Relaxed structures: Hg2ZnS2Se

The amount of Br in Hg2ZnS2Se was varied, by putting it in place of one S atom (next to 4 Hg) in cells of 24 and 12 atoms. In each cell the atoms and the lattice relaxed.

Br substituting for S (next to 4 Hg) in Hg2ZnS2Se (P3m1), 12.5% Br, relaxed in PBE (VASP):
{"group": "P3m1", "cell": {"a": 8.378, "c": 10.564}, "sites": [["Br", "1a", 0, 0, 0.7589], ["Hg", "1a", 0, 0, 0.0631], ["Hg", "1b", "1/3", "2/3", 0.6523], ["Hg", "3d", 0.3639, 0.182, 0.6413], ["Hg", "3d", 0.5051, 0.0102, 0.9879], ["S", "1b", "1/3", "2/3", 0.4072], ["S", "3d", 0.0019, 0.501, 0.7468], ["S", "3d", 0.3326, 0.1663, 0.4001], ["Se", "1c", "2/3", "1/3", 0.1052], ["Se", "3d", 0.1759, 0.3518, 0.1062], ["Zn", "1c", "2/3", "1/3", 0.3403], ["Zn", "3d", 0.1698, 0.3397, 0.3421]]}

Br substituting for S (next to 4 Hg) in Hg2ZnS2Se (P3m1), 25% Br, relaxed in PBE (VASP):
12
Lattice="4.1682 0 0 -2.0841 3.6098 0 0 0 21.8368" pbc="T T T"
Se 0 2.407 0.905
Zn 0 2.407 3.383
S 2.084 1.203 4.012
Hg 2.084 1.203 6.704
Br 0 0 8.584
Hg 0 0 11.313
Se 0 2.407 12.397
Zn 0 2.407 14.893
S 2.084 1.203 15.508
Hg 2.084 1.203 18.113
S 0 0 19.052
Hg 0 0 21.616
